Relaxed structures: Cr3SnN

Biaxial strain was applied to Cr3SnN in the (11-20) plane. Positive strain is tensile. Indices refer to the conventional cell of the ordered crystal (R-3m). On the cubic axes of the simpler crystal in which Cr and Sn aren't told apart, (11-20) is of the type {110}. The atoms and the rest of the lattice relaxed, so that the only stress is the imposed one.

Cr3SnN (R-3m), spin-polarized, relaxed in PBE (VASP):
{"group": "R-3m", "cell": {"a": 5.593, "c": 6.865}, "sites": [["Cr", "9e", 0, 0.5, 0], ["N", "3b", 0, 0, 0.5], ["Sn", "3a", 0, 0, 0]]}

Cr3SnN (R-3m), -1% biaxial strain in the (11-20) plane, spin-polarized, relaxed in PBE (VASP):
{"group": "C2/m", "cell": {"a": 5.545, "b": 5.632, "c": 3.918, "beta": 90.12}, "sites": [["Cr", "2b", 0, 0.5, 0], ["Cr", "4f", 0.25, 0.25, 0.5], ["N", "2d", 0, 0.5, 0.5], ["Sn", "2a", 0, 0, 0]]}

Cr3SnN (R-3m), -3% biaxial strain in the (11-20) plane, other dimensions held, spin-polarized, relaxed in PBE (VASP):
{"group": "C2/m", "cell": {"a": 5.433, "b": 5.593, "c": 3.839, "beta": 90.12}, "sites": [["Cr", "2b", 0, 0.5, 0], ["Cr", "4f", 0.25, 0.25, 0.5], ["N", "2d", 0, 0.5, 0.5], ["Sn", "2a", 0, 0, 0]]}
